Relaxed structures: Ga2PAs

One point defect at a time was put into Ga2PAs: Ga-on-P antisite (site 1 of 2); Ga vacancy (next to 1 As and 3 P); As interstitial. The perfect cell has 32 atoms. Its lattice was held, and the atoms relaxed.

A neutral Ga-on-P antisite (site 1 of 2) in Ga2PAs (R3m), 32-atom cell, spin-polarized, relaxed in PBEsol (VASP):
{"group": "R3m", "cell": {"a": 7.845, "c": 38.446}, "sites": [["As", "3a", 0, 0, 0.6887], ["As", "3a", 0, 0, 0.9364], ["As", "9b", 0.1668, 0.3335, 0.0221], ["As", "9b", 0.1673, 0.3346, 0.2707], ["Ga", "3a", 0, 0, 0.1879], ["Ga", "3a", 0, 0, 0.2491], ["Ga", "3a", 0, 0, 0.4998], ["Ga", "3a", 0, 0, 0.7512], ["Ga", "3a", 0, 0, 0], ["Ga", "9b", 0.0006, 0.5003, 0.2479], ["Ga", "9b", 0.0076, 0.5038, 0.4985], ["Ga", "9b", 0.1668, 0.3335, 0.0857], ["Ga", "9b", 0.1674, 0.3349, 0.3337], ["P", "3a", 0, 0, 0.4386], ["P", "9b", 0.0007, 0.5004, 0.1865], ["P", "9b", 0.0031, 0.5015, 0.4377]]}

A neutral Ga vacancy (next to 1 As and 3 P) in Ga2PAs (R3m), 32-atom cell, relaxed in PBEsol (VASP):
{"group": "R3m", "cell": {"a": 7.845, "c": 38.446}, "sites": [["As", "3a", 0, 0, 0.7002], ["As", "3a", 0, 0, 0.9363], ["As", "9b", 0.1677, 0.3353, 0.0222], ["As", "9b", 0.1681, 0.3362, 0.2707], ["Ga", "3a", 0, 0, 0.0002], ["Ga", "3a", 0, 0, 0.2477], ["Ga", "3a", 0, 0, 0.4987], ["Ga", "9b", 0.0004, 0.5002, 0.2466], ["Ga", "9b", 0.0006, 0.5003, 0.4976], ["Ga", "9b", 0.0063, 0.5032, 0.7531], ["Ga", "9b", 0.1747, 0.3495, 0.335], ["P", "3a", 0, 0, 0.1859], ["P", "3a", 0, 0, 0.4374], ["P", "9b", 0.0125, 0.5062, 0.4365], ["P", "9b", 0.1668, 0.3336, 0.5187]]}

A neutral As interstitial in Ga2PAs (R3m), 32-atom cell, spin-polarized, relaxed in PBEsol (VASP):
33
Lattice="-3.9223 6.7936 0 -7.8445 0 0 -3.9223 -2.2645 12.8152" pbc="T T T"
As -7.858 4.558 0.816
As -3.909 4.558 0.816
As -1.961 1.188 0.936
As -5.883 2.326 1.971
Ga -7.768 4.312 3.282
Ga -3.999 4.312 3.282
Ga -9.806 1.007 3.398
Ga -5.883 0.814 3.717
P -9.806 5.358 4.029
P -5.883 5.523 4.057
P -7.866 2.102 4.211
P -3.901 2.102 4.211
Ga -9.806 5.623 6.353
Ga -5.883 5.593 6.417
Ga -11.742 2.228 6.518
Ga -7.869 2.228 6.518
P -7.838 -0.061 7.14
P -3.929 -0.061 7.14
P -9.806 3.416 7.102
P -5.883 3.35 7.211
Ga -9.806 3.517 9.354
Ga -7.833 -0.025 9.482
Ga -3.934 -0.025 9.482
Ga -5.883 3.399 9.552
As -9.806 1.253 10.06
As -5.883 1.114 10.347
As -11.729 4.516 10.338
As -7.882 4.516 10.338
Ga -9.806 1.473 12.43
As -9.806 -0.994 12.683
Ga -7.765 -2.251 12.781
Ga -4.001 -2.251 12.781
Ga -5.883 1.145 12.772
